Relaxed structures: MgSn2Sb2

Films of MgSn2Sb2 with (100) faces were cut to different thicknesses. Each has the bulk's composition, and bare surfaces. Indices refer to the conventional cell of the ordered crystal (Cmc21). The in-plane lattice was held at the bulk's, and all atoms relaxed.

The (100) surface of MgSn2Sb2 (Cmc21), 4.7 Å film, relaxed in r2SCAN:
20
Lattice="7.1992 0 0 0 17.4104 0 0 0 15.3648" pbc="T T F"
Sn 2.18 3.16 6.44
Sn 5.779 14.25 6.44
Sn 5.083 0.865 6.56
Sn 1.484 16.545 6.56
Mg 3.817 7.098 6.753
Sb 6.555 7.627 6.764
Sb 2.955 9.783 6.764
Mg 0.218 10.313 6.753
Sb 6.444 3.525 6.86
Sb 2.844 13.886 6.86
Sb 2.844 5.181 8.504
Sb 6.444 12.23 8.504
Sb 2.955 1.078 8.601
Mg 0.218 1.608 8.612
Mg 3.817 15.803 8.612
Sb 6.555 16.332 8.601
Sn 1.484 7.84 8.805
Sn 5.083 9.57 8.805
Sn 5.779 5.545 8.925
Sn 2.18 11.865 8.925

The (100) surface of MgSn2Sb2 (Cmc21), 4.7 Å film, relaxed in PBEsol:
20
Lattice="6.7681 0 0 0 17.1446 0 0 0 15.3648" pbc="T T F"
Sb 6.231 7.386 6.17
Sb 2.847 9.759 6.17
Mg 3.464 6.967 6.467
Mg 0.08 10.177 6.467
Sn 2.221 2.872 6.736
Sn 5.605 14.273 6.736
Sb 6.069 3.384 6.842
Sb 2.685 13.76 6.842
Sn 4.652 0.743 6.909
Sn 1.268 16.402 6.909
Sb 2.685 5.188 8.523
Sn 1.268 7.829 8.456
Sn 4.652 9.315 8.456
Sb 6.069 11.957 8.523
Sn 5.605 5.701 8.629
Sn 2.221 11.444 8.629
Mg 0.08 1.605 8.898
Mg 3.464 15.54 8.898
Sb 2.847 1.187 9.195
Sb 6.231 15.958 9.195

The (100) surface of MgSn2Sb2 (Cmc21), 7.1 Å film, relaxed in r2SCAN:
30
Lattice="7.1992 0 0 0 17.4104 0 0 0 17.7297" pbc="T T F"
Sn 6.526 0.197 6.121
Sn 2.927 17.213 6.121
Sb 6.377 3.16 6.446
Sb 2.777 14.25 6.446
Sb 6.426 7.49 6.587
Sb 2.826 9.92 6.587
Mg 3.657 7.24 6.813
Mg 0.058 10.171 6.813
Sn 2 2.989 6.854
Sn 5.599 14.421 6.854
Sb 3.074 1.021 8.865
Mg 5.787 1.815 8.865
Sn 5.882 5.234 8.865
Sb 2.729 5.392 8.865
Sn 1.193 8.009 8.865
Sn 4.793 9.401 8.865
Sb 6.328 12.018 8.865
Sn 2.282 12.176 8.865
Mg 2.187 15.595 8.865
Sb 6.673 16.39 8.865
Sn 2 2.989 10.876
Mg 3.657 7.24 10.917
Mg 0.058 10.171 10.917
Sn 5.599 14.421 10.876
Sb 6.426 7.49 11.142
Sb 2.826 9.92 11.142
Sb 6.377 3.16 11.284
Sb 2.777 14.25 11.284
Sn 6.526 0.197 11.609
Sn 2.927 17.213 11.609

The (100) surface of MgSn2Sb2 (Cmc21), 7.1 Å film, relaxed in PBEsol:
30
Lattice="6.7681 0 0 0 17.1446 0 0 0 17.7297" pbc="T T F"
Sn 6.091 0.227 6.163
Sn 2.707 16.918 6.163
Sb 5.983 3.241 6.389
Sb 2.599 13.903 6.389
Sb 5.981 7.19 6.565
Sb 2.597 9.954 6.565
Mg 3.121 7.117 6.665
Mg 6.506 10.027 6.665
Sn 2.037 2.956 6.879
Sn 5.421 14.189 6.879
Sb 3.168 0.963 8.865
Mg 5.91 1.93 8.865
Sn 5.479 5.224 8.865
Sb 2.429 5.27 8.865
Sn 1.111 8.206 8.865
Sn 4.495 8.939 8.865
Sn 2.095 11.92 8.865
Sb 5.813 11.874 8.865
Mg 2.526 15.215 8.865
Sb 6.552 16.182 8.865
Sn 2.037 2.956 10.851
Sn 5.421 14.189 10.851
Mg 3.121 7.117 11.064
Mg 6.506 10.027 11.064
Sb 5.981 7.19 11.165
Sb 2.597 9.954 11.165
Sb 5.983 3.241 11.34
Sb 2.599 13.903 11.34
Sn 6.091 0.227 11.566
Sn 2.707 16.918 11.566

The (100) surface of MgSn2Sb2 (Cmc21), 9.5 Å film, relaxed in r2SCAN:
40
Lattice="7.1992 0 0 0 17.4104 0 0 0 20.0945" pbc="T T F"
Sb 6.552 7.516 6.463
Sb 2.952 9.894 6.463
Sb 6.497 3.213 6.617
Mg 3.801 7.198 6.637
Mg 0.201 10.212 6.637
Sb 2.898 14.198 6.617
Sn 2.259 2.975 6.726
Sn 5.858 14.436 6.726
Sn 4.98 0.686 6.813
Sn 1.38 16.725 6.813
Sb 2.955 5.332 8.609
Sn 6.005 5.329 8.633
Sn 1.445 8.013 8.61
Sn 5.044 9.398 8.61
Sn 2.406 12.081 8.633
Sb 6.555 12.079 8.609
Sb 2.853 1.035 8.929
Sb 6.453 16.376 8.929
Mg 0.011 1.884 9.039
Mg 3.611 15.526 9.039
Mg 3.611 6.821 11.055
Mg 0.011 10.589 11.055
Sb 6.453 7.671 11.165
Sb 2.853 9.74 11.165
Sn 5.044 0.692 11.484
Sn 2.406 3.376 11.462
Sb 6.555 3.374 11.486
Sb 2.955 14.037 11.486
Sn 6.005 14.034 11.462
Sn 1.445 16.718 11.484
Sn 1.38 8.02 13.282
Sn 4.98 9.391 13.282
Sn 5.858 5.731 13.369
Sn 2.259 11.68 13.369
Mg 0.201 1.507 13.457
Sb 2.898 5.493 13.478
Sb 6.497 11.918 13.478
Mg 3.801 15.903 13.457
Sb 2.952 1.189 13.631
Sb 6.552 16.222 13.631

The (100) surface of MgSn2Sb2 (Cmc21), 9.5 Å film, relaxed in PBEsol:
40
Lattice="6.7681 0 0 0 17.1446 0 0 0 20.0945" pbc="T T F"
Sb 5.994 3.133 6.6
Mg 3.423 7.086 6.584
Sb 6.247 7.232 6.579
Sb 2.863 9.912 6.579
Mg 0.039 10.058 6.584
Sb 2.61 14.011 6.6
Sn 2.185 2.963 6.655
Sn 5.569 14.181 6.655
Sn 4.804 0.423 6.799
Sn 1.42 16.722 6.799
Sb 2.596 5.241 8.607
Sb 5.98 11.904 8.607
Sn 5.637 5.157 8.73
Sn 2.253 11.988 8.73
Sn 1.44 8.141 8.753
Sn 4.824 9.003 8.753
Sb 2.849 1.234 8.973
Sb 6.233 15.91 8.973
Mg 6.715 1.828 9.052
Mg 3.331 15.316 9.052
Mg 3.331 6.744 11.043
Mg 6.715 10.401 11.043
Sb 6.233 7.338 11.121
Sb 2.849 9.806 11.121
Sn 4.824 0.431 11.342
Sn 1.44 16.713 11.342
Sn 2.253 3.415 11.365
Sn 5.637 13.729 11.365
Sb 5.98 3.331 11.487
Sb 2.596 13.813 11.487
Sn 1.42 8.15 13.295
Sn 4.804 8.995 13.295
Sn 5.569 5.609 13.44
Sn 2.185 11.535 13.44
Sb 2.863 1.34 13.516
Mg 0.039 1.486 13.511
Sb 2.61 5.439 13.495
Sb 5.994 11.706 13.495
Mg 3.423 15.659 13.511
Sb 6.247 15.804 13.516
